Crystal record: Ba2Mn2Sb3Bi (I4mm)

The starting structure is that of BaMnSb2 (I4/mmm), with 1/4 of the Sb replaced by Bi in one ordered arrangement.

Method
PBE: plane-wave DFT (VASP), gave the structure
PET-OMat-S: machine-learned potential, relaxed for itself

Computing times, on virtual CPUs of a shared server
Method | k-points | One run
PBE (VASP) | 6×6×6 | 3.1 min on 8 CPUs
PET-OMat-S | n/a | under 1 s on 1 CPU
One run is the wall time to compute the 8-atom cell from scratch, at fixed geometry with those k-points, plus any analysis of its bands, orbitals and charges, which differs between methods.

A machine-learned potential finds that this structure, once disturbed, distorts and gains at least 11 meV per atom. The formation energy's elemental references include antiferromagnetic fcc Mn. Bulk Ba2Mn2Sb3Bi was computed with one antiparallel order, which can lower its symmetry. At its relaxed geometry under PBE, the parallel order ends about 345 meV per magnetic atom higher, and no other order was tried.

Properties
Property | Method and value
Formation energy (eV/atom) | PBE gives −0.483, PET-OMat-S gives −0.397
Volume per atom (Å³) | PBE gives 31.28, PET-OMat-S gives 31.39
Highest TO phonon at Γ (cm⁻¹) | PBE gives 195, PET-OMat-S gives 187

It has no band gap in PBE. mBJ in the program VASP has no result, as it failed a test of convergence.

Stability
At 0 K, PBE finds it unstable, with imaginary vibration at the zone centre (down to 50i cm⁻¹).

Structure
The crystal is tetragonal (I4mm). Its primitive cell in JSON:
{"lattice_angstrom": [[0.0, 4.4912, 0.0], [4.4912, 0.0, 0.0], [-2.2456, 2.2456, -12.4069]], "species": ["Mn", "Mn", "Sb", "Sb", "Sb", "Ba", "Ba", "Bi"], "fractional": [[0.2477, 0.2523, 0.5046], [0.7477, 0.7523, 0.5046], [0.6844, 0.3156, 0.6311], [0.0008, 0.4992, 0.9983], [0.5008, 0.9992, 0.9983], [0.8882, 0.1118, 0.2235], [0.114, 0.886, 0.7719], [0.3162, 0.6838, 0.3677]]}